Relaxed structures: W2Ge3

In W2Ge3, every W atom was replaced by Nb, Mo or Ta. Each began in the structure of W2Ge3, and the atoms and the lattice relaxed within its symmetry.

W2Ge3 (I4/mmm), relaxed in optPBE-vdW (VASP):
{"group": "I4/mmm", "cell": {"a": 3.287, "c": 14.514}, "sites": [["Ge", "2a", 0, 0, 0], ["Ge", "4e", 0, 0, 0.1962], ["W", "4e", 0, 0, 0.3982]]}

W2Ge3 (I4/mmm), relaxed in LDA (VASP):
{"group": "I4/mmm", "cell": {"a": 3.218, "c": 14.23}, "sites": [["Ge", "2a", 0, 0, 0], ["Ge", "4e", 0, 0, 0.1973], ["W", "4e", 0, 0, 0.3976]]}

W2Ge3 (I4/mmm), relaxed in r2SCAN+SOC (our DFT code):
{"group": "I4/mmm", "cell": {"a": 3.254, "c": 14.289}, "sites": [["Ge", "2a", 0, 0, 0], ["Ge", "4e", 0, 0, 0.197], ["W", "4e", 0, 0, 0.3973]]}

W2Ge3 (I4/mmm), relaxed in HSE06 (our DFT code):
{"group": "I4/mmm", "cell": {"a": 3.244, "c": 14.287}, "sites": [["Ge", "2a", 0, 0, 0], ["Ge", "4e", 0, 0, 0.197], ["W", "4e", 0, 0, 0.3978]]}

Nb2Ge3 (I4/mmm), relaxed in PBEsol (our DFT code) (doubtful: two programs disagree under PBEsol):
{"group": "I4/mmm", "cell": {"a": 3.341, "c": 14.409}, "sites": [["Ge", "2a", 0, 0, 0], ["Ge", "4e", 0, 0, 0.1991], ["Nb", "4e", 0, 0, 0.3979]]}

Nb2Ge3 (I4/mmm), relaxed in optPBE-vdW (VASP):
{"group": "I4/mmm", "cell": {"a": 3.407, "c": 14.558}, "sites": [["Ge", "2a", 0, 0, 0], ["Ge", "4e", 0, 0, 0.1971], ["Nb", "4e", 0, 0, 0.3988]]}

Nb2Ge3 (I4/mmm), relaxed in LDA (VASP):
{"group": "I4/mmm", "cell": {"a": 3.319, "c": 14.319}, "sites": [["Ge", "2a", 0, 0, 0], ["Ge", "4e", 0, 0, 0.199], ["Nb", "4e", 0, 0, 0.3978]]}

Nb2Ge3 (I4/mmm), relaxed in r2SCAN+SOC (our DFT code):
{"group": "I4/mmm", "cell": {"a": 3.382, "c": 14.38}, "sites": [["Ge", "2a", 0, 0, 0], ["Ge", "4e", 0, 0, 0.1982], ["Nb", "4e", 0, 0, 0.3983]]}

Nb2Ge3 (I4/mmm), relaxed in HSE06 (our DFT code):
{"group": "I4/mmm", "cell": {"a": 3.377, "c": 14.28}, "sites": [["Ge", "2a", 0, 0, 0], ["Ge", "4e", 0, 0, 0.1975], ["Nb", "4e", 0, 0, 0.3989]]}

Mo2Ge3 (I4/mmm), relaxed in PBEsol (our DFT code):
{"group": "I4/mmm", "cell": {"a": 3.229, "c": 14.263}, "sites": [["Ge", "2a", 0, 0, 0], ["Ge", "4e", 0, 0, 0.1968], ["Mo", "4e", 0, 0, 0.3971]]}

Mo2Ge3 (I4/mmm), relaxed in optPBE-vdW (VASP):
{"group": "I4/mmm", "cell": {"a": 3.282, "c": 14.501}, "sites": [["Ge", "2a", 0, 0, 0], ["Ge", "4e", 0, 0, 0.1959], ["Mo", "4e", 0, 0, 0.3975]]}

Mo2Ge3 (I4/mmm), relaxed in LDA (VASP):
{"group": "I4/mmm", "cell": {"a": 3.211, "c": 14.189}, "sites": [["Ge", "2a", 0, 0, 0], ["Ge", "4e", 0, 0, 0.1969], ["Mo", "4e", 0, 0, 0.3971]]}

Mo2Ge3 (I4/mmm), relaxed in r2SCAN+SOC (our DFT code):
{"group": "I4/mmm", "cell": {"a": 3.249, "c": 14.29}, "sites": [["Ge", "2a", 0, 0, 0], ["Ge", "4e", 0, 0, 0.1966], ["Mo", "4e", 0, 0, 0.397]]}

Mo2Ge3 (I4/mmm), relaxed in HSE06 (our DFT code):
{"group": "I4/mmm", "cell": {"a": 3.233, "c": 14.249}, "sites": [["Ge", "2a", 0, 0, 0], ["Ge", "4e", 0, 0, 0.1967], ["Mo", "4e", 0, 0, 0.3974]]}

Ta2Ge3 (I4/mmm), relaxed in PBEsol (our DFT code):
{"group": "I4/mmm", "cell": {"a": 3.343, "c": 14.365}, "sites": [["Ge", "2a", 0, 0, 0], ["Ge", "4e", 0, 0, 0.1986], ["Ta", "4e", 0, 0, 0.3981]]}

Ta2Ge3 (I4/mmm), relaxed in optPBE-vdW (VASP):
{"group": "I4/mmm", "cell": {"a": 3.409, "c": 14.525}, "sites": [["Ge", "2a", 0, 0, 0], ["Ge", "4e", 0, 0, 0.1967], ["Ta", "4e", 0, 0, 0.3988]]}

Ta2Ge3 (I4/mmm), relaxed in LDA (VASP):
{"group": "I4/mmm", "cell": {"a": 3.321, "c": 14.287}, "sites": [["Ge", "2a", 0, 0, 0], ["Ge", "4e", 0, 0, 0.1987], ["Ta", "4e", 0, 0, 0.3979]]}

Ta2Ge3 (I4/mmm), relaxed in r2SCAN+SOC (our DFT code):
{"group": "I4/mmm", "cell": {"a": 3.373, "c": 14.336}, "sites": [["Ge", "2a", 0, 0, 0], ["Ge", "4e", 0, 0, 0.1978], ["Ta", "4e", 0, 0, 0.3981]]}

Ta2Ge3 (I4/mmm), relaxed in HSE06 (our DFT code):
{"group": "I4/mmm", "cell": {"a": 3.381, "c": 14.261}, "sites": [["Ge", "2a", 0, 0, 0], ["Ge", "4e", 0, 0, 0.1972], ["Ta", "4e", 0, 0, 0.3988]]}

Nb2Ge3 (I4/mmm), held on the lattice of W2Ge3, relaxed in r2SCAN (our DFT code):
{"group": "I4/mmm", "cell": {"a": 3.253, "c": 14.302}, "sites": [["Ge", "2a", 0, 0, 0], ["Ge", "4e", 0, 0, 0.2012], ["Nb", "4e", 0, 0, 0.3971]]}

Nb2Ge3 (I4/mmm), held on the lattice of W2Ge3, relaxed in PBEsol (our DFT code):
{"group": "I4/mmm", "cell": {"a": 3.235, "c": 14.303}, "sites": [["Ge", "2a", 0, 0, 0], ["Ge", "4e", 0, 0, 0.2012], ["Nb", "4e", 0, 0, 0.3971]]}

Nb2Ge3 (I4/mmm), held on the lattice of W2Ge3, relaxed in optPBE-vdW (VASP):
{"group": "I4/mmm", "cell": {"a": 3.287, "c": 14.513}, "sites": [["Ge", "2a", 0, 0, 0], ["Ge", "4e", 0, 0, 0.2003], ["Nb", "4e", 0, 0, 0.3973]]}

Nb2Ge3 (I4/mmm), held on the lattice of W2Ge3, relaxed in LDA (VASP):
{"group": "I4/mmm", "cell": {"a": 3.218, "c": 14.231}, "sites": [["Ge", "2a", 0, 0, 0], ["Ge", "4e", 0, 0, 0.2012], ["Nb", "4e", 0, 0, 0.397]]}

Nb2Ge3 (I4/mmm), held on the lattice of W2Ge3, relaxed in r2SCAN+SOC (our DFT code):
{"group": "I4/mmm", "cell": {"a": 3.254, "c": 14.289}, "sites": [["Ge", "2a", 0, 0, 0], ["Ge", "4e", 0, 0, 0.2012], ["Nb", "4e", 0, 0, 0.3971]]}

Nb2Ge3 (I4/mmm), held on the lattice of W2Ge3, relaxed in HSE06 (our DFT code):
{"group": "I4/mmm", "cell": {"a": 3.244, "c": 14.282}, "sites": [["Ge", "2a", 0, 0, 0], ["Ge", "4e", 0, 0, 0.2009], ["Nb", "4e", 0, 0, 0.3972]]}
